WMo2VO8 (Cm)

This crystal was modelled from WMo2VS8 (Cm; itself made from MoS2 by substitution) by replacing S by O.

How was it computed?
The geometry is from PBE+D3(BJ) (420 eV cutoff) under symmetry constraints.

Computing times, on virtual CPUs of a shared Intel Xeon (Granite Rapids) server
Method | k-points | One run
PBE+D3(BJ) | 9×6×9 | 2.4 min on 2 CPUs
r2SCAN | 9×6×9 | 5 min on 1 CPU
One run is the wall time to compute the 12-atom cell from scratch, at fixed geometry with those k-points, plus any analysis of its bands, orbitals and charges, which differs between methods.

The density of states is a broadened average over interpolated bands, and can be 20% or more from the value at the Fermi level itself. The orbitals' densities at the program's own Fermi level add up to more than the PBE+D3(BJ) density of states. Two such values in three are over 10% too low, and some by half.

Where are the atoms?
The crystal is monoclinic (Cm). Its primitive cell in extended XYZ format, in Å:
12
Lattice="0 2.8019 0 -0.9803 0 4.7532 10.1681 1.4009 -0.3749" pbc="T T T"
O 3.454 1.401 1.554
O 5.813 2.802 2.819
O 1.052 1.401 1.057
O 8.065 2.802 3.284
O 2.973 2.802 3.903
O 6.261 1.401 0.505
O 0.567 2.802 3.408
O 8.567 1.401 0.981
V 7.092 1.401 2.31
Mo 7.587 2.802 -0.095
Mo 1.606 1.401 4.453
W 2.091 2.802 2.091

What does the calculation predict?
Property | PBE+D3(BJ)
Formation energy (eV/atom) | −1.937
Volume per atom (Å³) | 11.20
Density of states within 0.4 eV of E_F (states/eV per atom) | 0.17

It has no band gap in PBE+D3(BJ), and the states at the Fermi level are mainly V d, O p and Mo d.